Relaxed structures from a DFT study of As on B's site in BP (F-43m); neutral

They can include metastable forms, forms that only their symmetry keeps from distorting, and reference structures, such as a clean host or a free molecule. Many lattices were held, and may come from another functional.

A supercell with the defect (1 As, 31 B and 32 P atoms), relaxed in r2SCAN:
64
Lattice="0 9.0641 0 -9.0641 0 0 0 0 9.0641" pbc="T T T"
B -4.532 0 0.002
As 0 0 0.002
B -2.302 2.302 0.009
B -4.532 4.532 0.002
B 0 4.532 0.002
B -6.762 6.762 0.009
P -3.401 1.135 1.137
P -5.65 3.414 1.136
P -1.135 3.401 1.137
P -3.414 5.65 1.136
P -7.929 5.664 1.137
P -5.664 7.929 1.137
P -7.75 1.315 1.317
P -1.315 7.75 1.316
B -2.302 0.008 2.304
B -4.53 2.267 2.269
B -0.008 2.302 2.304
B -6.797 4.534 2.269
B -2.267 4.531 2.269
B -9.057 6.762 2.304
B -4.534 6.797 2.269
B -6.762 9.057 2.304
P -5.65 1.134 3.416
P -1.135 1.135 3.402
P -7.93 3.415 3.416
P -3.397 3.397 3.399
P -1.134 5.65 3.416
P -5.667 5.667 3.399
P -7.929 7.929 3.402
P -3.414 7.93 3.416
B -4.532 0 4.534
B 0 0 4.534
B -6.797 2.267 4.535
B -2.267 2.267 4.532
B -4.532 4.532 4.534
B 0 4.532 4.534
B -6.797 6.797 4.532
B -2.267 6.797 4.535
P -7.929 1.135 5.665
P -3.414 1.134 5.652
P -5.667 3.397 5.669
P -1.134 3.414 5.652
P -7.93 5.65 5.652
P -3.397 5.667 5.669
P -5.65 7.93 5.652
P -1.135 7.929 5.665
B -6.762 0.008 6.764
B -9.057 2.302 6.764
B -4.534 2.267 6.799
B -6.797 4.531 6.799
B -2.267 4.534 6.799
B -4.53 6.797 6.799
B -0.008 6.762 6.764
B -2.302 9.057 6.764
P -1.315 1.315 7.751
P -7.75 7.75 7.751
P -5.664 1.135 7.931
P -7.929 3.401 7.931
P -3.414 3.414 7.932
P -5.65 5.65 7.932
P -1.135 5.664 7.931
P -3.401 7.929 7.931
B -6.762 2.302 9.059
B -2.302 6.762 9.059

A supercell with the defect (1 As, 107 B and 108 P atoms), relaxed in r2SCAN:
216
Lattice="0 13.5962 0 -13.5962 0 0 0 0 13.5962" pbc="T T T"
B -11.29 2.306 -0.001
B -6.799 2.267 0
B -2.316 2.313 0.006
B -9.049 4.547 0.001
B -0.003 4.536 0.003
B -4.551 4.552 0
B -11.329 6.797 0
B -6.797 6.799 -0.001
B -2.267 6.798 -0.001
B -9.044 9.045 0
B -11.283 11.281 0.006
B -6.798 11.329 -0.001
B -9.061 13.594 0.003
P -7.929 1.133 1.136
P -3.409 1.138 1.135
P -10.172 3.424 1.14
P -5.67 3.403 1.134
P -1.139 3.406 1.139
P -12.463 5.668 1.136
P -7.924 5.672 1.135
P -3.403 5.669 1.134
P -10.193 7.926 1.134
P -5.67 7.926 1.134
P -1.134 7.927 1.134
P -12.458 10.187 1.135
P -7.927 10.193 1.134
P -3.42 10.176 1.134
P -10.191 12.457 1.139
P -5.669 12.463 1.134
P -12.272 1.325 1.348
P -1.282 12.314 1.282
B -6.798 0.001 2.267
B -2.299 0.013 2.299
B -9.055 2.268 2.271
B -4.537 2.269 2.268
B -0.006 2.313 2.316
B -11.328 4.541 2.271
B -6.797 4.534 2.268
B -2.269 4.538 2.269
B -9.062 6.799 2.268
B -4.533 6.799 2.267
B 0.001 6.798 2.267
B -11.327 9.06 2.268
B -6.798 9.063 2.267
B -2.266 9.06 2.266
B -13.583 11.298 2.299
B -9.058 11.327 2.269
B -4.537 11.33 2.266
B -11.283 13.59 2.316
P -10.168 1.135 3.429
P -5.669 1.134 3.402
P -1.135 1.138 3.409
P -12.461 3.428 3.429
P -7.927 3.401 3.403
P -3.4 3.4 3.4
P -10.195 5.669 3.403
P -5.665 5.665 3.401
P -1.134 5.669 3.403
P -12.462 7.927 3.402
P -7.931 7.931 3.401
P -3.401 7.929 3.401
P -10.196 10.196 3.4
P -5.667 10.195 3.401
P -1.134 10.176 3.42
P -12.458 12.461 3.409
P -7.927 12.462 3.403
P -3.42 12.462 3.42
B -13.595 0.001 4.537
B -4.544 0.004 4.544
B -11.327 2.269 4.541
B -6.798 2.268 4.535
B -2.268 2.269 4.537
B -9.064 4.533 4.534
B -4.533 4.534 4.533
B -11.329 6.799 4.535
B -6.798 6.798 4.532
B -2.267 6.799 4.533
B -13.592 9.052 4.544
B -9.063 9.063 4.533
B -4.531 9.065 4.531
B -11.327 11.328 4.537
B -6.798 11.33 4.533
B -2.266 11.33 4.537
B -9.044 0 4.551
B 0 4.552 4.551
P -12.462 1.135 5.67
P -7.924 1.132 5.674
P -3.402 1.134 5.669
P -10.195 3.401 5.672
P -5.666 3.4 5.666
P -1.134 3.403 5.67
P -12.464 5.672 5.674
P -7.931 5.665 5.666
P -3.401 5.665 5.665
P -10.196 7.93 5.666
P -5.665 7.931 5.665
P -1.134 7.926 5.67
P -12.462 10.194 5.669
P -7.931 10.196 5.665
P -3.401 10.195 5.667
P -10.193 12.463 5.67
P -5.67 12.462 5.67
P -1.134 12.463 5.669
B -11.329 0 6.799
B -6.797 0.001 6.797
B -2.267 0.001 6.798
B -9.063 2.267 6.8
B -4.535 2.268 6.798
B 0 2.267 6.799
B -11.329 4.534 6.8
B -6.799 4.532 6.799
B -2.268 4.534 6.797
B -9.064 6.798 6.799
B -4.532 6.798 6.798
B 0.001 6.799 6.797
B -11.329 9.061 6.798
B -6.798 9.064 6.798
B -2.267 9.063 6.798
B -9.062 11.328 6.797
B -4.533 11.33 6.798
B 0.001 11.329 6.798
P -10.196 1.132 7.93
P -5.674 1.132 7.924
P -1.136 1.133 7.929
P -12.464 3.4 7.93
P -7.932 3.399 7.932
P -3.403 3.401 7.927
P -10.197 5.664 7.932
P -5.666 5.665 7.931
P -1.135 5.672 7.924
P -12.464 7.922 7.924
P -7.931 7.93 7.931
P -3.401 7.931 7.931
P -10.195 10.193 7.927
P -5.665 10.196 7.931
P -1.134 10.193 7.927
P -12.463 12.46 7.929
P -7.924 12.461 7.924
P -3.403 12.462 7.927
B -9.049 -0.001 9.049
B -4.551 0 9.044
B -0.001 4.547 9.049
B 0 9.045 9.044
B -11.331 2.266 9.064
B -6.8 2.267 9.063
B -2.271 2.268 9.055
B -9.065 4.531 9.065
B -4.534 4.533 9.064
B -11.329 6.796 9.063
B -6.799 6.798 9.064
B -2.268 6.799 9.062
B -9.064 9.062 9.064
B -4.533 9.063 9.063
B -11.328 11.326 9.055
B -6.797 11.328 9.062
B -2.269 11.327 9.058
B -0.003 13.594 9.061
P -12.466 1.131 10.197
P -7.93 1.132 10.196
P -3.429 1.135 10.168
P -10.199 3.397 10.199
P -5.672 3.401 10.195
P -1.14 3.424 10.172
P -12.464 5.666 10.196
P -7.932 5.664 10.197
P -3.403 5.669 10.195
P -10.195 7.925 10.195
P -5.666 7.93 10.196
P -1.134 7.926 10.193
P -12.461 10.167 10.168
P -7.927 10.193 10.195
P -3.4 10.196 10.196
P -10.172 12.456 10.172
P -5.67 12.463 10.193
P -1.139 12.457 10.191
B -11.29 0.001 11.29
B -6.799 0 11.329
B -9.064 2.266 11.331
B -4.541 2.269 11.327
B 0.001 2.306 11.29
B -11.331 4.532 11.331
B -6.8 4.534 11.329
B -2.271 4.541 11.328
B -9.063 6.796 11.329
B -4.535 6.799 11.329
B 0 6.797 11.329
B -11.327 9.055 11.327
B -6.798 9.061 11.329
B -2.268 9.06 11.327
B -9.055 11.326 11.328
B -4.537 11.328 11.327
B -0.006 11.281 11.283
B -2.316 13.59 11.283
P -1.348 1.325 12.272
P -12.272 12.248 12.272
P -10.197 1.131 12.466
P -5.67 1.135 12.462
P -12.466 3.4 12.466
P -7.93 3.4 12.464
P -3.429 3.428 12.461
P -10.196 5.666 12.464
P -5.674 5.672 12.464
P -1.136 5.668 12.463
P -12.462 7.926 12.462
P -7.924 7.922 12.464
P -3.402 7.927 12.462
P -10.168 10.167 12.461
P -5.669 10.194 12.462
P -1.135 10.187 12.458
P -7.929 12.46 12.463
P -3.409 12.461 12.458
As -13.568 0.029 13.568
B -4.537 0.001 13.595
B -13.595 9.059 13.595
B -4.544 9.052 13.592
B -2.299 11.298 13.583

A supercell with the defect (1 As, 31 B and 32 P atoms), relaxed in HSE06 with r2SCAN's correction to the forces for the k-mesh:
64
Lattice="0 9.0329 0 -9.0329 0 0 0 0 9.0329" pbc="T T T"
B -2.294 2.296 0.008
B -6.737 6.739 0.008
P -3.391 1.13 1.133
P -5.632 3.401 1.132
P -1.133 3.388 1.133
P -7.903 5.642 1.133
P -3.403 5.63 1.131
P -5.645 7.9 1.133
P -7.723 1.31 1.315
P -1.306 7.727 1.306
B -2.292 0.01 2.292
B -4.514 2.26 2.258
B -0.008 2.296 2.294
B -6.773 4.519 2.258
B -2.258 4.517 2.258
B -9.022 6.741 2.292
B -4.516 6.775 2.258
B -6.737 9.025 2.294
P -5.632 1.129 3.404
P -1.133 1.13 3.391
P -7.904 3.401 3.404
P -3.387 3.384 3.387
P -5.649 5.646 3.387
P -1.131 5.63 3.403
P -7.903 7.9 3.391
P -3.403 7.902 3.403
B -9.032 0.001 4.515
B -4.515 0.001 4.515
B -6.773 2.26 4.517
B -2.258 2.26 4.514
B -9.032 4.518 4.515
B -4.516 4.517 4.515
B -6.773 6.775 4.514
B -2.258 6.775 4.516
P -7.904 1.129 5.646
P -3.404 1.129 5.632
P -5.649 3.383 5.649
P -1.132 3.401 5.632
P -7.904 5.629 5.632
P -3.387 5.646 5.649
P -5.632 7.901 5.632
P -1.133 7.9 5.645
B -6.738 0.009 6.738
B -9.023 2.295 6.738
B -0.008 6.739 6.737
B -2.294 9.025 6.737
B -4.517 2.26 6.773
B -6.773 4.516 6.773
B -2.258 4.519 6.773
B -4.514 6.775 6.773
P -1.315 1.31 7.723
P -7.723 7.718 7.723
P -5.646 1.129 7.904
P -7.904 3.387 7.904
P -3.404 3.401 7.904
P -5.632 5.629 7.904
P -1.133 5.642 7.903
P -3.391 7.9 7.903
As -9.026 0.007 9.026
B -4.515 0.001 9.032
B -6.738 2.295 9.024
B -9.032 4.518 9.032
B -4.515 4.518 9.032
B -2.292 6.741 9.023

A supercell with the defect (1 As, 31 B and 32 P atoms), relaxed in PBEsol with r2SCAN's correction to the forces for the k-mesh:
64
Lattice="0 9.0421 0 -9.0421 0 0 0 0 9.0421" pbc="T T T"
B -2.296 2.299 0.009
B -6.743 6.746 0.009
P -3.394 1.131 1.134
P -5.637 3.405 1.133
P -1.134 3.392 1.134
P -7.911 5.648 1.134
P -3.408 5.634 1.133
P -5.65 7.908 1.134
P -7.726 1.316 1.319
P -1.319 7.723 1.319
B -2.296 0.012 2.296
B -4.519 2.263 2.26
B -0.009 2.299 2.296
B -6.779 4.524 2.26
B -2.26 4.521 2.26
B -9.03 6.746 2.296
B -4.521 6.782 2.26
B -6.743 9.033 2.296
P -5.637 1.131 3.408
P -1.134 1.131 3.394
P -7.912 3.405 3.408
P -3.39 3.387 3.39
P -1.133 5.634 3.408
P -5.655 5.652 3.39
P -7.911 7.908 3.394
P -3.408 7.909 3.408
B -9.041 0.001 4.52
B -4.52 0.001 4.52
B -6.779 2.263 4.521
B -2.26 2.263 4.519
B -9.041 4.522 4.52
B -4.52 4.522 4.52
B -6.779 6.782 4.519
B -2.26 6.782 4.521
P -3.408 1.131 5.637
P -1.133 3.405 5.637
P -7.912 5.634 5.637
P -5.637 7.909 5.637
P -7.911 1.131 5.65
P -5.655 3.387 5.655
P -3.39 5.652 5.655
P -1.134 7.908 5.65
B -6.743 0.012 6.743
B -9.03 2.299 6.743
B -0.009 6.746 6.743
B -2.296 9.033 6.743
B -4.521 2.263 6.779
B -6.779 4.521 6.779
B -2.26 4.524 6.779
B -4.519 6.782 6.779
P -1.319 1.316 7.726
P -7.726 7.723 7.726
P -5.65 1.131 7.911
P -7.911 3.392 7.911
P -3.408 3.405 7.912
P -5.637 5.634 7.912
P -1.134 5.648 7.911
P -3.394 7.908 7.911
As -9.041 0.001 9.041
B -4.52 0.001 9.041
B -6.743 2.299 9.03
B -9.041 4.522 9.041
B -4.52 4.522 9.041
B -2.296 6.746 9.03
